Relaxed structures: K2BiSbTe4

Films of K2BiSbTe4 with (010) faces were cut to different thicknesses. Each has the bulk's composition, and bare surfaces. Indices refer to the conventional cell of the ordered crystal (C2/m). On the hexagonal axes of the simpler crystal in which Sb and Bi aren't told apart, (010) is of the type {11-20}. The in-plane lattice was held at the bulk's, and all atoms relaxed.

The (010) surface of K2BiSbTe4 (C2/m), 4.5 Å film, relaxed in PBEsol:
16
Lattice="7.7251 -0.0001 0 -2.5539 16.3737 0 0 0 15.2344" pbc="T T F"
K 1.306 4.022 6.35
K 3.865 12.351 6.35
Te 3.842 6.426 6.612
Te 1.329 9.948 6.612
Te 6.372 1.802 6.688
Te -1.201 14.572 6.688
Bi -1.277 8.187 6.801
Sb 3.863 0 6.885
Sb 2.586 8.187 8.35
Bi 0 0 8.434
Te 0.076 6.385 8.547
Te 5.095 9.989 8.547
Te 2.606 1.761 8.622
Te 2.565 14.613 8.622
K 5.142 4.164 8.884
K 0.029 12.209 8.884

The (010) surface of K2BiSbTe4 (C2/m), 6.7 Å film, relaxed in PBEsol:
24
Lattice="7.7251 -0.0001 0 -2.5539 16.3737 0 0 0 17.4688" pbc="T T F"
K 1.316 4.051 6.168
K 3.855 12.323 6.168
Te 6.319 1.685 6.538
Te -1.148 14.689 6.538
Te 3.912 6.504 6.574
Te 1.26 9.87 6.574
Sb 3.863 0 6.785
Bi -1.277 8.187 6.79
Bi 0 0 8.734
Te 2.565 1.752 8.734
K 5.181 4.115 8.734
Te 0.146 6.38 8.734
Sb 2.586 8.187 8.734
Te 5.025 9.994 8.734
K -0.01 12.258 8.734
Te 2.606 14.621 8.734
Sb 3.863 0 10.684
Bi -1.277 8.187 10.678
Te 6.319 1.685 10.93
Te 3.912 6.504 10.895
Te 1.26 9.87 10.895
Te -1.148 14.689 10.93
K 1.316 4.051 11.301
K 3.855 12.323 11.301

The (010) surface of K2BiSbTe4 (C2/m), 8.9 Å film, relaxed in PBEsol:
32
Lattice="7.7251 -0.0001 0 -2.5539 16.3737 0 0 0 19.7032" pbc="T T F"
K 1.311 4.017 6.321
K 3.86 12.357 6.321
Te 6.384 1.724 6.51
Te 3.844 6.483 6.478
Te 1.327 9.891 6.478
Te -1.213 14.65 6.51
Bi -1.277 8.187 6.826
Sb 3.863 0 6.904
Sb 2.586 8.187 8.383
Bi 0 0 8.459
K 5.164 4.124 8.596
K 0.008 12.249 8.596
Te 2.606 1.745 8.715
Te 0.082 6.416 8.66
Te 5.089 9.958 8.66
Te 2.566 14.628 8.715
Te 6.366 1.771 11.043
Te 3.843 6.441 10.988
Te 1.329 9.932 10.988
Te -1.195 14.602 11.043
K 1.285 4.062 11.107
K 3.887 12.311 11.107
Bi -1.277 8.187 11.245
Sb 3.863 0 11.32
Sb 2.586 8.187 12.799
Bi 0 0 12.877
Te 2.604 1.704 13.225
Te 0.064 6.463 13.194
Te 5.107 9.91 13.194
Te 2.567 14.67 13.225
K 5.137 4.17 13.382
K 0.034 12.203 13.382

The (010) surface of K2BiSbTe4 (C2/m), 11.2 Å film, relaxed in PBEsol:
40
Lattice="7.7251 -0.0001 0 -2.5539 16.3737 0 0 0 21.9376" pbc="T T F"
K 1.308 4.043 6.262
K 3.863 12.331 6.262
Te 6.357 1.702 6.507
Te 3.866 6.504 6.532
Te 1.306 9.87 6.532
Te -1.186 14.671 6.507
Bi -1.277 8.187 6.822
Sb 3.863 0 6.862
Bi 0 0 8.59
Sb 2.586 8.187 8.592
K 5.166 4.125 8.661
Te 0.091 6.434 8.738
Te 5.08 9.94 8.738
K 0.005 12.248 8.661
Te 2.602 1.72 8.764
Te 2.569 14.653 8.764
Sb 3.863 0 10.969
Te 6.384 1.741 10.969
K 1.283 4.071 10.969
Te 3.839 6.449 10.969
Bi -1.277 8.187 10.969
Te 1.333 9.925 10.969
K 3.888 12.303 10.969
Te -1.213 14.632 10.969
Te 2.602 1.72 13.174
Te 0.091 6.434 13.199
Te 5.08 9.94 13.199
Te 2.569 14.653 13.174
Bi 0 0 13.347
K 5.166 4.125 13.277
Sb 2.586 8.187 13.346
K 0.005 12.248 13.277
Sb 3.863 0 15.076
Bi -1.277 8.187 15.116
Te 6.357 1.702 15.431
Te 3.866 6.504 15.405
Te 1.306 9.87 15.405
Te -1.186 14.671 15.431
K 1.308 4.043 15.675
K 3.863 12.331 15.675
